Computed properties of AlTiGeN (P-6m2)

The starting structure is that of Ti2AlN (P6_3/mmc), with half of the Ti replaced by Ge in one ordered arrangement.

Structure relaxed by rev-vdW-DF2 in the program VASP.

Computing times, on virtual CPUs of a shared server
Method | k-points | One run
rev-vdW-DF2 (VASP) | 15×15×3 | 2.8 min on 2 CPUs
r2SCAN (VASP) | 15×15×3 | 12 min on 2 CPUs
One run is the wall time to compute the 8-atom cell from scratch, at fixed geometry with those k-points, plus any analysis of its bands, orbitals and charges, which differs between methods.

A machine-learned potential finds that this structure, once disturbed, distorts and gains at least 18 meV per atom. The density of states is a broadened average over interpolated bands, and can be 20% or more from the value at the Fermi level itself. A review of the runs doubts the density of states from rev-vdW-DF2 (VASP) and r2SCAN (VASP), as the k-mesh, or the interpolation on it, may be too coarse.

The crystal is hexagonal (P-6m2). Its primitive cell in JSON:
{"lattice_angstrom": [[-1.5343, 2.6575, 0.0], [-1.5343, -2.6575, 0.0], [0.0, 0.0, 16.1419]], "species": ["N", "N", "Al", "Al", "Ti", "Ti", "Ge", "Ge"], "fractional": [[0.0, 0.0, 0.8078], [0.0, 0.0, 0.1922], [0.3333, 0.6667, 0.5], [0.6667, 0.3333, 0.0], [0.3333, 0.6667, 0.8515], [0.3333, 0.6667, 0.1485], [0.6667, 0.3333, 0.3666], [0.6667, 0.3333, 0.6334]]}

Method | Formation energy (eV/atom) | Volume per atom (Å³) | Density of states at E_F (states/eV per atom)
rev-vdW-DF2 | −0.462 | 16.45 | 0.35

It has no band gap in rev-vdW-DF2.